Relaxed structures from a DFT study of Pb on Y's site in Y2O3 (Ia-3)

They can include metastable forms and reference structures, such as a clean host or a free molecule. Learned potentials proposed many of the starting structures, and made any amorphous part.

A periodic cell (O96PbY63, charge -1), relaxed in r2SCAN:
160
Lattice="-10.6087 -10.6087 0 -10.6087 0 -10.6087 0 -10.6087 -10.6087" pbc="T T T"
O -12.242 -12.077 -20.015
O -14.88 -14.432 -19.835
O -17.283 -16.949 -19.72
Y -13.611 -15.918 -18.561
Y -12.942 -10.584 -18.548
Y -15.903 -13.257 -18.219
Y -10.622 -7.947 -18.211
O -17.284 -14.868 -17.408
O -14.54 -11.647 -17.388
O -9.228 -9.558 -17.411
O -16.95 -19.72 -17.283
O -14.869 -17.408 -17.284
O -11.643 -12.098 -17.253
O -19.72 -17.283 -16.949
O -14.414 -14.531 -16.949
O -12.091 -9.225 -16.906
Y -13.258 -18.219 -15.903
Y -15.912 -15.911 -15.912
Y -18.562 -13.61 -15.918
Y -13.254 -12.909 -15.906
Y -10.603 -10.609 -15.912
Y -7.955 -8.296 -15.916
O -14.432 -19.835 -14.879
O -17.409 -17.284 -14.868
O -12.099 -14.528 -14.866
O -9.104 -11.987 -14.866
O -14.425 -9.225 -14.868
O -11.648 -17.388 -14.539
O -16.95 -14.414 -14.531
O -14.866 -12.098 -14.528
O -9.557 -9.111 -14.532
O -11.654 -6.796 -14.532
O -14.532 -16.949 -14.414
O -19.836 -14.879 -14.431
O -9.226 -14.868 -14.425
O -11.982 -11.647 -14.402
O -6.686 -9.563 -14.42
Y -15.919 -18.562 -13.61
Y -10.603 -13.259 -13.606
Y -18.22 -15.902 -13.257
Y -12.91 -15.905 -13.253
Y -13.607 -10.602 -13.259
Y -8.298 -10.608 -13.259
Y -3.006 -10.595 -13.27
Y -12.922 -5.301 -13.262
Y -10.585 -18.548 -12.942
Y -15.907 -13.253 -12.909
Y -5.301 -13.262 -12.921
Y -10.609 -7.957 -12.92
O -12.077 -20.015 -12.241
O -9.226 -16.906 -12.09
O -14.529 -14.865 -12.098
O -20.016 -12.24 -12.076
O -6.685 -11.66 -12.105
O -17.254 -11.642 -12.098
O -11.986 -9.564 -12.1
O -9.231 -6.351 -12.114
O -11.648 -14.402 -11.981
O -9.565 -12.1 -11.986
O -14.867 -9.103 -11.986
O -4.312 -9.126 -11.992
O -6.349 -6.792 -11.991
O -11.66 -3.805 -11.99
O -6.797 -14.532 -11.653
O -3.806 -11.99 -11.659
O -9.118 -9.231 -11.653
O -12.106 -6.684 -11.66
O -12.099 -17.253 -11.642
O -17.389 -14.539 -11.647
O -14.403 -11.982 -11.647
Y -7.948 -18.211 -10.621
Y -10.61 -15.912 -10.602
Y -13.259 -13.606 -10.602
Y -18.55 -12.941 -10.584
Y -7.958 -12.92 -10.608
Y -15.913 -10.602 -10.609
Y -10.609 -10.608 -10.608
Y -5.305 -10.615 -10.608
Y -13.26 -8.297 -10.608
Y -2.669 -8.275 -10.632
Y -7.959 -7.611 -10.615
Y -10.608 -5.305 -10.614
Y -5.305 -5.304 -10.608
Y -13.27 -3.006 -10.595
O -9.112 -14.532 -9.556
O -12.101 -11.985 -9.564
O -17.412 -9.227 -9.558
O -6.815 -9.235 -9.57
O -14.421 -6.685 -9.564
O -3.829 -6.678 -9.57
O -9.119 -3.963 -9.574
O -9.559 -17.411 -9.227
O -14.869 -14.425 -9.225
O -16.907 -12.09 -9.225
O -6.351 -12.113 -9.23
O -11.654 -9.117 -9.231
O -9.57 -6.815 -9.235
O -11.987 -14.866 -9.103
O -9.232 -11.653 -9.117
O -14.533 -9.556 -9.111
O -3.964 -9.574 -9.118
O -1.201 -8.977 -9.141
O -6.689 -6.351 -9.118
O -11.993 -4.311 -9.126
O -9.143 -1.2 -8.977
Y -10.609 -13.259 -8.296
Y -15.917 -7.954 -8.296
Y -5.312 -7.963 -8.308
Y -10.633 -2.668 -8.275
Y -8.297 -15.916 -7.954
Y -12.921 -10.608 -7.957
Y -7.612 -10.614 -7.958
Y -8.309 -5.311 -7.963
Y -2.998 -5.314 -7.959
Y -18.213 -10.621 -7.947
Y -10.615 -7.958 -7.611
Y -5.299 -2.655 -7.607
O -14.533 -11.653 -6.796
O -9.236 -9.57 -6.815
O -11.992 -6.349 -6.792
O -1.383 -6.338 -6.785
O -6.686 -4.267 -6.803
O -9.564 -14.42 -6.685
O -11.661 -12.105 -6.684
O -6.352 -9.118 -6.688
O -4.268 -6.803 -6.685
O -9.57 -3.828 -6.678
O -12.114 -9.23 -6.35
O -9.119 -6.688 -6.351
O -6.793 -11.991 -6.349
O -3.809 -3.933 -6.348
O -6.786 -1.382 -6.338
Y -13.263 -12.921 -5.301
Y -10.615 -10.607 -5.305
Y -5.305 -10.608 -5.304
Y -7.964 -8.308 -5.311
Y -2.656 -7.607 -5.298
Y -10.609 -5.304 -5.304
Y -5.306 -5.305 -5.305
Y 0 -5.304 -5.304
Y -7.96 -2.997 -5.314
Y -5.305 0 -5.304
O -9.127 -11.991 -4.311
O -6.804 -6.685 -4.267
O -1.498 -3.934 -4.268
O -9.575 -9.118 -3.963
O -6.349 -3.809 -3.933
O -4.268 -1.497 -3.934
O -11.99 -11.659 -3.805
O -6.679 -9.569 -3.829
O -3.934 -6.348 -3.809
Y -10.596 -13.269 -3.006
Y -5.315 -7.959 -2.997
Y -8.276 -10.632 -2.668
Y -7.608 -5.298 -2.655
O -3.935 -4.268 -1.497
O -6.339 -6.785 -1.382
O -8.979 -9.142 -1.2
Y -5.305 -5.304 0
Pb -0.001 -0.001 0

A periodic cell (O96PbY63, charge -3), relaxed in r2SCAN:
160
Lattice="-10.6087 -10.6087 0 -10.6087 0 -10.6087 0 -10.6087 -10.6087" pbc="T T T"
Pb -20.867 -20.867 -20.868
O -14.889 -14.444 -19.832
O -12.378 -12.162 -19.847
O -17.286 -16.949 -19.696
Y -13.608 -15.916 -18.568
Y -12.972 -10.573 -18.539
Y -10.522 -8.029 -18.282
Y -15.885 -13.253 -18.218
O -17.268 -14.856 -17.394
O -14.547 -11.643 -17.359
O -16.949 -19.696 -17.286
O -14.857 -17.395 -17.268
O -9.193 -9.597 -17.267
O -11.619 -12.108 -17.193
O -19.697 -17.286 -16.949
O -14.4 -14.526 -16.943
O -12.061 -9.234 -16.881
Y -13.253 -18.217 -15.884
Y -15.901 -15.901 -15.901
Y -10.604 -15.904 -15.912
Y -18.568 -13.608 -15.916
Y -13.244 -12.901 -15.894
Y -15.913 -10.604 -15.904
Y -10.6 -10.604 -15.883
Y -7.954 -8.298 -15.897
O -14.444 -19.832 -14.89
O -17.395 -17.267 -14.856
O -12.091 -14.52 -14.863
O -14.421 -9.224 -14.873
O -9.093 -11.995 -14.834
O -11.643 -17.358 -14.547
O -16.943 -14.4 -14.526
O -14.863 -12.091 -14.521
O -9.549 -9.104 -14.485
O -11.649 -6.8 -14.53
O -14.526 -16.943 -14.4
O -19.833 -14.89 -14.444
O -9.224 -14.873 -14.421
O -11.98 -11.654 -14.367
O -6.684 -9.562 -14.415
Y -15.916 -18.568 -13.608
Y -10.595 -13.258 -13.597
Y -18.218 -15.884 -13.253
Y -13.597 -10.595 -13.259
Y -8.293 -10.605 -13.25
Y -2.981 -10.586 -13.26
Y -12.924 -5.301 -13.263
Y -12.901 -15.894 -13.244
Y -10.573 -18.538 -12.972
Y -5.301 -13.263 -12.923
Y -15.894 -13.244 -12.9
Y -10.605 -7.951 -12.913
O -12.163 -19.845 -12.379
O -19.846 -12.379 -12.163
O -9.234 -16.881 -12.061
O -14.521 -14.862 -12.091
O -6.689 -11.666 -12.108
O -17.193 -11.619 -12.108
O -11.974 -9.56 -12.095
O -9.22 -6.354 -12.117
O -11.654 -14.367 -11.98
O -9.561 -12.095 -11.974
O -14.834 -9.093 -11.995
O -4.36 -9.141 -11.991
O -6.347 -6.788 -11.99
O -11.664 -3.818 -11.994
O -14.367 -11.98 -11.654
O -3.818 -11.994 -11.664
O -12.108 -6.689 -11.667
O -12.107 -17.192 -11.619
O -17.358 -14.546 -11.643
O -6.8 -14.53 -11.649
O -9.113 -9.23 -11.638
Y -2.675 -8.269 -10.673
Y -15.904 -15.912 -10.604
Y -10.605 -15.883 -10.599
Y -13.259 -13.597 -10.595
Y -18.539 -12.972 -10.574
Y -7.951 -12.913 -10.605
Y -15.883 -10.599 -10.605
Y -10.604 -10.604 -10.604
Y -5.304 -10.621 -10.61
Y -13.25 -8.293 -10.605
Y -7.955 -7.609 -10.611
Y -10.61 -5.304 -10.622
Y -13.26 -2.981 -10.586
Y -8.028 -18.281 -10.522
O -12.095 -11.974 -9.561
O -17.267 -9.193 -9.596
O -6.83 -9.237 -9.571
O -14.415 -6.684 -9.563
O -3.843 -6.677 -9.574
O -9.111 -4.019 -9.591
O -9.105 -14.485 -9.548
O -9.597 -17.267 -9.193
O -14.873 -14.421 -9.225
O -16.881 -12.061 -9.234
O -6.354 -12.117 -9.22
O -11.638 -9.113 -9.23
O -9.571 -6.829 -9.237
O -11.995 -14.833 -9.093
O -9.23 -11.638 -9.113
O -4.019 -9.592 -9.111
O -14.485 -9.548 -9.104
O -1.358 -8.883 -9.085
O -6.692 -6.349 -9.122
O -11.991 -4.359 -9.142
O -9.084 -1.358 -8.884
Y -10.605 -13.25 -8.293
Y -15.897 -7.954 -8.298
Y -5.314 -7.963 -8.314
Y -10.673 -2.674 -8.269
Y -8.298 -15.897 -7.954
Y -12.913 -10.605 -7.951
Y -7.609 -10.611 -7.954
Y -18.282 -10.522 -8.029
Y -8.313 -5.314 -7.963
Y -2.986 -5.327 -7.959
Y -10.611 -7.954 -7.609
Y -5.319 -2.627 -7.613
O -14.53 -11.649 -6.8
O -9.237 -9.571 -6.83
O -11.99 -6.346 -6.788
O -1.378 -6.335 -6.789
O -6.69 -4.266 -6.81
O -9.563 -14.415 -6.684
O -11.666 -12.108 -6.689
O -6.349 -9.122 -6.692
O -4.266 -6.81 -6.69
O -9.574 -3.843 -6.677
O -12.117 -9.22 -6.354
O -3.818 -3.936 -6.35
O -6.788 -11.99 -6.347
O -9.122 -6.692 -6.349
O -6.789 -1.378 -6.336
Y -13.263 -12.923 -5.301
Y -10.622 -10.61 -5.304
Y -7.963 -8.313 -5.314
Y -2.628 -7.613 -5.319
Y -5.314 -5.314 -5.314
Y -0.004 -5.32 -5.321
Y -7.959 -2.985 -5.327
Y -5.321 -0.004 -5.32
O -9.141 -11.991 -4.36
O -6.81 -6.69 -4.266
O -1.507 -3.946 -4.275
O -9.592 -9.111 -4.019
O -6.35 -3.818 -3.936
O -4.275 -1.507 -3.946
O -11.994 -11.664 -3.818
O -6.677 -9.574 -3.843
O -3.936 -6.35 -3.818
Y -10.586 -13.26 -2.982
Y -5.327 -7.959 -2.986
Y -8.269 -10.673 -2.674
Y -7.613 -5.319 -2.628
O -3.947 -4.275 -1.507
O -8.883 -9.085 -1.357
O -6.335 -6.788 -1.378
Y -5.32 -5.321 -0.003

A periodic cell (O96PbY63, charge -2, atomic moments summing to 0.5 μB), relaxed in r2SCAN:
160
Lattice="-10.6087 -10.6087 0 -10.6087 0 -10.6087 0 -10.6087 -10.6087" pbc="T T T"
Pb -21.02 -21.02 -21.02
O -12.268 -12.09 -19.949
O -14.881 -14.433 -19.836
O -17.286 -16.95 -19.707
Y -13.61 -15.92 -18.569
Y -12.962 -10.581 -18.546
Y -15.899 -13.258 -18.22
Y -10.579 -7.991 -18.249
O -17.28 -14.866 -17.403
O -14.547 -11.652 -17.377
O -16.95 -19.707 -17.286
O -14.866 -17.403 -17.28
O -9.213 -9.583 -17.335
O -11.637 -12.111 -17.222
O -19.707 -17.286 -16.95
O -14.41 -14.533 -16.95
O -12.077 -9.235 -16.89
Y -13.258 -18.22 -15.899
Y -15.908 -15.908 -15.908
Y -18.569 -13.61 -15.92
Y -13.253 -12.909 -15.9
Y -10.604 -10.611 -15.9
Y -7.959 -8.303 -15.907
O -14.434 -19.836 -14.881
O -17.403 -17.28 -14.866
O -12.095 -14.527 -14.868
O -9.1 -11.995 -14.851
O -14.424 -9.225 -14.872
O -11.652 -17.377 -14.547
O -16.95 -14.41 -14.533
O -14.867 -12.095 -14.527
O -9.556 -9.111 -14.509
O -11.653 -6.798 -14.532
O -14.533 -16.95 -14.41
O -19.836 -14.881 -14.433
O -9.225 -14.872 -14.424
O -11.982 -11.655 -14.386
O -6.686 -9.566 -14.421
Y -15.92 -18.569 -13.61
Y -10.602 -13.261 -13.601
Y -18.22 -15.899 -13.258
Y -12.909 -15.9 -13.253
Y -13.601 -10.603 -13.262
Y -8.298 -10.609 -13.258
Y -2.98 -10.59 -13.255
Y -12.921 -5.3 -13.26
Y -10.581 -18.545 -12.962
Y -15.9 -13.253 -12.909
Y -5.3 -13.26 -12.922
Y -10.61 -7.957 -12.919
O -12.09 -19.948 -12.269
O -9.235 -16.89 -12.077
O -14.528 -14.868 -12.095
O -19.949 -12.269 -12.091
O -6.691 -11.665 -12.111
O -17.221 -11.637 -12.111
O -11.982 -9.564 -12.099
O -9.228 -6.357 -12.118
O -11.655 -14.386 -11.982
O -9.565 -12.099 -11.983
O -14.851 -9.1 -11.995
O -4.334 -9.136 -11.996
O -6.349 -6.794 -11.992
O -11.66 -3.815 -11.99
O -17.377 -14.547 -11.652
O -6.798 -14.532 -11.653
O -14.386 -11.982 -11.655
O -3.814 -11.99 -11.66
O -12.11 -6.691 -11.666
O -12.11 -17.221 -11.637
O -9.118 -9.234 -11.649
Y -2.681 -8.268 -10.654
Y -7.99 -18.248 -10.579
Y -10.611 -15.9 -10.604
Y -13.261 -13.601 -10.602
Y -18.545 -12.962 -10.582
Y -7.957 -12.919 -10.61
Y -15.9 -10.604 -10.611
Y -10.608 -10.608 -10.609
Y -5.309 -10.618 -10.613
Y -13.257 -8.298 -10.609
Y -7.96 -7.614 -10.614
Y -10.613 -5.309 -10.618
Y -5.304 -5.304 -10.606
Y -13.254 -2.98 -10.59
O -9.111 -14.509 -9.556
O -12.099 -11.982 -9.565
O -17.335 -9.213 -9.583
O -6.828 -9.239 -9.575
O -14.42 -6.685 -9.567
O -3.844 -6.675 -9.572
O -9.114 -4.008 -9.591
O -9.583 -17.335 -9.213
O -14.872 -14.424 -9.226
O -16.89 -12.077 -9.235
O -6.357 -12.118 -9.228
O -11.648 -9.118 -9.234
O -9.574 -6.828 -9.239
O -11.995 -14.851 -9.1
O -9.234 -11.648 -9.118
O -14.509 -9.556 -9.111
O -4.008 -9.591 -9.114
O -1.319 -8.914 -9.101
O -6.694 -6.353 -9.123
O -11.996 -4.334 -9.136
O -9.1 -1.319 -8.914
Y -10.609 -13.257 -8.298
Y -15.908 -7.959 -8.303
Y -5.317 -7.965 -8.312
Y -10.653 -2.681 -8.269
Y -8.303 -15.908 -7.959
Y -18.249 -10.579 -7.991
Y -12.919 -10.609 -7.957
Y -7.614 -10.614 -7.96
Y -8.311 -5.317 -7.965
Y -2.993 -5.324 -7.96
Y -10.614 -7.96 -7.614
Y -5.309 -2.64 -7.614
O -14.532 -11.653 -6.798
O -9.239 -9.574 -6.828
O -11.992 -6.349 -6.794
O -1.375 -6.343 -6.79
O -6.687 -4.266 -6.809
O -9.566 -14.42 -6.685
O -11.665 -12.11 -6.691
O -6.353 -9.123 -6.694
O -4.266 -6.809 -6.687
O -9.572 -3.844 -6.675
O -12.118 -9.228 -6.357
O -9.123 -6.694 -6.353
O -6.794 -11.992 -6.35
O -3.814 -3.936 -6.349
O -6.79 -1.375 -6.343
Y -13.26 -12.921 -5.3
Y -10.618 -10.613 -5.309
Y -5.304 -10.606 -5.304
Y -7.965 -8.311 -5.317
Y -2.64 -7.614 -5.309
Y -10.606 -5.304 -5.304
Y -5.313 -5.313 -5.313
Y -0.003 -5.312 -5.311
Y -7.96 -2.993 -5.324
Y -5.311 -0.003 -5.312
O -9.136 -11.996 -4.335
O -6.809 -6.687 -4.266
O -1.501 -3.938 -4.268
O -9.591 -9.114 -4.008
O -6.349 -3.814 -3.936
O -4.268 -1.501 -3.939
O -11.99 -11.66 -3.814
O -6.675 -9.572 -3.844
O -3.936 -6.349 -3.814
Y -10.59 -13.254 -2.981
Y -5.324 -7.961 -2.993
Y -8.269 -10.654 -2.681
Y -7.614 -5.309 -2.64
O -3.939 -4.268 -1.501
O -6.343 -6.79 -1.375
O -8.914 -9.101 -1.318
Y -5.312 -5.311 -0.003

A periodic cell (O96PbY63, atomic moments summing to 0.9 μB), relaxed in r2SCAN:
160
Lattice="-10.6087 -10.6087 0 -10.6087 0 -10.6087 0 -10.6087 -10.6087" pbc="T T T"
O -12.16 -12.018 -20.118
O -14.874 -14.424 -19.84
O -17.286 -16.951 -19.719
Y -13.607 -15.915 -18.565
Y -12.929 -10.598 -18.546
Y -15.909 -13.259 -18.221
Y -10.603 -7.948 -18.21
O -17.288 -14.867 -17.406
O -14.537 -11.649 -17.399
O -9.227 -9.562 -17.403
O -16.952 -19.719 -17.286
O -14.868 -17.406 -17.288
O -11.653 -12.102 -17.282
O -19.719 -17.286 -16.952
O -14.418 -14.534 -16.955
O -12.096 -9.227 -16.942
Y -13.26 -18.221 -15.909
Y -15.912 -15.911 -15.912
Y -18.565 -13.607 -15.915
Y -13.259 -12.915 -15.909
Y -10.607 -10.613 -15.911
Y -7.954 -8.298 -15.908
O -14.425 -19.84 -14.874
O -17.406 -17.288 -14.868
O -12.101 -14.534 -14.869
O -9.112 -11.988 -14.869
O -14.421 -9.229 -14.87
O -11.649 -17.399 -14.537
O -16.955 -14.418 -14.534
O -14.869 -12.101 -14.534
O -9.564 -9.117 -14.535
O -11.651 -6.798 -14.534
O -14.534 -16.955 -14.418
O -19.84 -14.874 -14.424
O -9.229 -14.87 -14.421
O -11.986 -11.651 -14.414
O -6.683 -9.567 -14.419
Y -15.915 -18.565 -13.607
Y -10.607 -13.26 -13.605
Y -18.221 -15.909 -13.26
Y -12.915 -15.909 -13.259
Y -13.605 -10.607 -13.261
Y -8.301 -10.609 -13.259
Y -3.007 -10.614 -13.269
Y -12.919 -5.309 -13.263
Y -10.598 -18.546 -12.929
Y -15.909 -13.259 -12.915
Y -5.309 -13.263 -12.919
Y -10.609 -7.958 -12.917
O -12.018 -20.118 -12.16
O -9.228 -16.942 -12.096
O -14.534 -14.869 -12.101
O -17.282 -11.653 -12.103
O -6.683 -11.653 -12.101
O -11.987 -9.565 -12.101
O -9.23 -6.349 -12.105
O -11.651 -14.414 -11.986
O -20.118 -12.16 -12.018
O -9.565 -12.101 -11.987
O -14.869 -9.112 -11.988
O -4.276 -9.122 -11.99
O -6.348 -6.796 -11.988
O -11.656 -3.814 -11.991
O -12.102 -17.282 -11.653
O -6.798 -14.534 -11.651
O -14.414 -11.986 -11.651
O -3.814 -11.991 -11.656
O -9.116 -9.231 -11.652
O -12.101 -6.683 -11.653
O -17.4 -14.537 -11.649
Y -7.948 -18.21 -10.603
Y -10.613 -15.911 -10.607
Y -13.261 -13.605 -10.607
Y -18.547 -12.929 -10.598
Y -7.958 -12.917 -10.608
Y -15.912 -10.607 -10.613
Y -10.609 -10.609 -10.609
Y -5.306 -10.611 -10.604
Y -13.259 -8.3 -10.609
Y -2.671 -8.288 -10.62
Y -7.957 -7.612 -10.611
Y -10.605 -5.306 -10.611
Y -5.304 -5.304 -10.609
Y -13.27 -3.007 -10.614
O -9.117 -14.534 -9.564
O -12.101 -11.987 -9.565
O -17.404 -9.227 -9.562
O -6.803 -9.231 -9.566
O -14.419 -6.683 -9.567
O -3.818 -6.68 -9.569
O -9.115 -3.935 -9.564
O -9.562 -17.403 -9.227
O -14.87 -14.421 -9.229
O -16.942 -12.096 -9.228
O -6.349 -12.105 -9.23
O -11.652 -9.116 -9.231
O -1.1 -9.057 -9.2
O -9.566 -6.803 -9.232
O -11.988 -14.868 -9.112
O -9.231 -11.652 -9.116
O -14.535 -9.564 -9.117
O -3.935 -9.564 -9.115
O -6.684 -6.348 -9.117
O -11.99 -4.275 -9.122
O -9.2 -1.099 -9.057
Y -10.609 -13.259 -8.3
Y -15.909 -7.955 -8.298
Y -5.308 -7.958 -8.303
Y -10.62 -2.671 -8.288
Y -8.298 -15.909 -7.955
Y -12.917 -10.608 -7.958
Y -7.612 -10.61 -7.957
Y -8.303 -5.308 -7.958
Y -2.997 -5.309 -7.958
Y -18.21 -10.603 -7.948
Y -10.611 -7.957 -7.612
Y -5.303 -2.652 -7.611
O -14.534 -11.651 -6.798
O -9.232 -9.566 -6.803
O -11.988 -6.347 -6.797
O -1.377 -6.344 -6.793
O -6.683 -4.262 -6.8
O -9.567 -14.419 -6.683
O -11.653 -12.101 -6.683
O -6.348 -9.117 -6.684
O -4.263 -6.8 -6.683
O -9.569 -3.818 -6.68
O -6.796 -11.988 -6.348
O -12.106 -9.229 -6.349
O -9.117 -6.684 -6.348
O -3.812 -3.929 -6.35
O -6.793 -1.377 -6.344
Y -13.263 -12.919 -5.309
Y -10.611 -10.604 -5.306
Y -5.304 -10.609 -5.304
Y -7.958 -8.302 -5.308
Y -2.652 -7.61 -5.303
Y -10.609 -5.304 -5.304
Y -5.306 -5.306 -5.306
Y 0 -5.304 -5.304
Y -7.958 -2.997 -5.309
Y -5.304 0 -5.304
O -9.122 -11.99 -4.276
O -6.8 -6.683 -4.262
O -1.498 -3.931 -4.266
O -9.564 -9.115 -3.935
O -6.35 -3.811 -3.929
O -4.266 -1.498 -3.932
O -11.991 -11.656 -3.814
O -6.681 -9.568 -3.818
O -3.929 -6.35 -3.812
Y -10.614 -13.269 -3.007
Y -5.309 -7.958 -2.997
Y -8.288 -10.62 -2.671
Y -7.611 -5.302 -2.652
O -3.932 -4.266 -1.498
O -6.344 -6.793 -1.377
O -9.057 -9.199 -1.099
Y -5.304 -5.304 0
Pb 0 0 0

A periodic cell (O48PbY31, charge +1), relaxed in HSE06:
80
Lattice="0 0 -10.6087 0 10.6087 0 10.6087 0 0" pbc="T T T"
Y 2.659 3.006 -10.579
O 3.831 1.386 -9.566
O 6.804 3.923 -9.568
O 1.49 6.706 -9.559
O 9.162 9.267 -9.641
O 9.635 1.446 -9.268
O 1.043 3.832 -9.225
O 6.349 6.802 -9.24
O 4.225 9.119 -9.23
O 1.341 9.636 -9.165
O 6.705 1.052 -9.121
O 3.926 4.264 -9.12
O 9.227 6.377 -9.125
Y 5.31 2.662 -8.296
Y 0 7.939 -8.306
Y 3.006 0.031 -7.95
Y 7.61 5.315 -7.956
Y 2.314 5.309 -7.949
Y 8.3 10.601 -7.944
Y 0.031 2.66 -7.603
Y 5.298 7.955 -7.615
O 1.386 1.044 -6.78
O 9.236 4.256 -6.806
O 3.921 6.357 -6.793
O 6.683 9.569 -6.806
O 4.262 1.492 -6.684
O 6.356 3.819 -6.689
O 1.042 6.804 -6.689
O 9.559 9.121 -6.709
O 9.119 1.38 -6.383
O 6.786 6.686 -6.356
O 3.804 9.237 -6.355
O 1.49 3.927 -6.347
Y 5.303 -0.001 -5.304
Y 10.606 0.001 -5.305
Y 2.659 2.315 -5.301
Y 7.953 2.995 -5.313
Y 5.3 5.302 -5.309
Y 10.606 5.306 -5.306
Y 2.653 7.612 -5.298
Y 7.948 8.295 -5.318
O 6.802 1.371 -4.26
O 3.818 3.921 -4.255
O 9.111 6.683 -4.264
O 1.486 9.229 -4.233
O 1.05 1.491 -3.905
O 9.566 3.804 -3.927
O 4.252 6.788 -3.925
O 6.347 9.112 -3.927
O 3.922 1.043 -3.805
O 6.686 4.255 -3.824
O 1.371 6.352 -3.808
O 9.22 9.562 -3.833
Y 5.314 2.655 -3
Y 10.578 7.947 -3.01
Y 2.304 0.004 -2.671
Y 2.995 5.295 -2.658
Y 8.296 5.293 -2.662
Y 7.601 10.58 -2.665
Y 10.601 2.669 -2.309
Y 5.293 7.947 -2.315
O 1.38 4.229 -1.489
O 6.683 6.348 -1.498
O 3.901 9.559 -1.492
O 9.265 0.972 -1.448
O 6.375 1.485 -1.381
O 4.254 3.803 -1.374
O 9.56 6.78 -1.39
O 0.97 9.162 -1.346
O 9.12 3.902 -1.05
O 6.778 9.221 -1.051
O 1.445 1.343 -0.974
O 3.803 6.683 -1.044
Pb 10.607 0 -0.004
Y 7.939 2.306 0.001
Y 0 5.307 -0.004
Y 5.306 5.303 -0.005
Y 7.946 7.602 -0.03
Y 2.667 8.302 -0.011
Y 5.304 10.604 0

A periodic cell (O48PbY31, charge -1), relaxed in HSE06:
80
Lattice="0 0 -10.6087 0 10.6087 0 10.6087 0 0" pbc="T T T"
Y 7.952 7.595 -10.596
Y 2.668 8.269 -10.591
O 3.796 1.37 -9.57
O 6.778 3.921 -9.575
O 1.496 6.641 -9.574
O 8.983 9.134 -9.413
O 9.412 1.621 -9.153
O 1.05 3.787 -9.239
O 6.344 6.771 -9.228
O 4.309 9.113 -9.229
O 6.649 1.038 -9.124
O 3.93 4.257 -9.126
O 9.226 6.294 -9.124
O 1.467 9.404 -8.991
Y 5.295 2.639 -8.314
Y 10.587 7.937 -8.281
Y 8.277 0.017 -7.951
Y 2.305 5.286 -7.972
Y 7.608 5.282 -7.966
Y 3.008 10.585 -7.959
Y 10.592 2.651 -7.61
Y 5.325 7.953 -7.614
O 1.379 1.042 -6.822
O 9.223 4.261 -6.784
O 3.933 6.338 -6.813
O 6.686 9.562 -6.784
O 4.265 1.485 -6.689
O 6.346 3.798 -6.687
O 1.045 6.77 -6.691
O 9.57 9.111 -6.653
O 1.494 3.922 -6.353
O 6.807 6.674 -6.35
O 3.834 9.214 -6.35
O 9.12 1.379 -6.31
Y 2.648 2.296 -5.323
Y 7.962 2.997 -5.295
Y 0.003 5.299 -5.313
Y 5.307 5.298 -5.313
Y 2.654 7.598 -5.33
Y 7.968 8.301 -5.301
Y 0.004 10.603 -5.311
Y 5.308 10.602 -5.313
O 6.78 1.382 -4.275
O 3.809 3.924 -4.273
O 9.121 6.677 -4.269
O 1.495 9.215 -4.314
O 1.047 1.487 -3.969
O 9.57 3.829 -3.935
O 4.269 6.797 -3.938
O 6.35 9.112 -3.935
O 3.931 1.036 -3.843
O 6.682 4.259 -3.813
O 1.391 6.336 -3.84
O 9.236 9.556 -3.8
Y 5.291 2.644 -3.011
Y 0.02 7.945 -3.013
Y 7.607 0.013 -2.666
Y 3.005 5.315 -2.659
Y 8.308 5.309 -2.652
Y 2.338 10.579 -2.673
Y 0.026 2.66 -2.344
Y 5.318 7.957 -2.312
O 9.145 1.197 -1.636
O 1.388 4.3 -1.499
O 6.683 6.34 -1.498
O 1.204 8.979 -1.473
O 3.966 9.559 -1.502
O 6.304 1.483 -1.395
O 4.269 3.826 -1.397
O 9.564 6.81 -1.383
O 1.627 1.459 -1.207
O 9.118 3.957 -1.051
O 6.82 9.225 -1.055
O 3.835 6.676 -1.05
Y 7.944 2.328 -0.033
Y 2.659 3 -0.027
Y 0.002 5.298 -0.007
Y 5.306 5.298 -0.007
Pb 0.001 10.601 -0.009
Y 5.307 10.602 -0.008

A periodic cell (O48PbY31, charge -2, net moment 1 μB), relaxed in HSE06:
80
Lattice="0 0 -10.6087 0 10.6087 0 10.6087 0 0" pbc="T T T"
Y 2.621 2.972 -10.589
Y 5.303 5.303 -10.606
Y 7.969 7.635 -10.574
Y 2.675 8.258 -10.578
Pb 0.2 0.2 -10.409
O 3.853 1.39 -9.583
O 6.765 3.935 -9.567
O 1.497 6.631 -9.573
O 8.955 9.134 -9.33
O 1.026 3.853 -9.219
O 6.34 6.782 -9.215
O 4.321 9.129 -9.225
O 6.631 1.036 -9.112
O 9.297 1.696 -9.101
O 3.921 4.263 -9.11
O 9.216 6.298 -9.118
O 1.507 9.298 -8.914
Y 5.299 2.644 -8.312
Y 10.568 7.936 -8.261
Y 2.972 0.02 -7.988
Y 2.296 5.299 -7.965
Y 7.609 5.285 -7.958
Y 8.257 0.031 -7.934
Y 0.02 2.621 -7.637
Y 5.319 7.973 -7.602
O 1.39 1.026 -6.756
O 9.229 4.269 -6.777
O 3.934 6.35 -6.799
O 6.678 9.569 -6.76
O 4.262 1.499 -6.688
O 6.35 3.81 -6.675
O 1.042 6.765 -6.674
O 9.566 9.109 -6.616
O 9.129 1.384 -6.287
O 1.499 3.921 -6.346
O 6.806 6.682 -6.338
O 3.832 9.229 -6.34
Y 0 -0.001 -5.293
Y 5.302 0.003 -5.306
Y 2.644 2.297 -5.31
Y 7.972 3.007 -5.29
Y 0.003 5.303 -5.306
Y 5.307 5.307 -5.302
Y 2.651 7.609 -5.324
Y 7.969 8.31 -5.279
O 6.781 1.394 -4.268
O 3.809 3.934 -4.259
O 9.126 6.687 -4.257
O 1.49 9.217 -4.311
O 1.036 1.497 -3.978
O 9.569 3.849 -3.931
O 4.271 6.807 -3.928
O 6.352 9.126 -3.922
O 3.934 1.042 -3.844
O 6.681 4.271 -3.802
O 1.393 6.341 -3.827
O 9.236 9.56 -3.778
Y 5.284 2.651 -3
Y 0.034 7.969 -2.974
Y 2.347 10.568 -2.672
Y 7.635 0.035 -2.64
Y 3.006 5.319 -2.636
Y 8.309 5.33 -2.64
Y 0.03 2.675 -2.351
Y 5.33 7.969 -2.299
O 9.134 1.279 -1.654
O 1.383 4.321 -1.48
O 6.687 6.352 -1.483
O 1.278 8.955 -1.474
O 3.992 9.566 -1.5
O 6.297 1.49 -1.392
O 4.268 3.832 -1.38
O 9.559 6.831 -1.373
O 1.695 1.508 -1.311
O 9.109 3.993 -1.043
O 3.848 6.678 -1.04
O 6.83 9.236 -1.049
Y 5.316 0 -0.001
Y 7.936 2.348 -0.041
Y -0.001 5.316 0
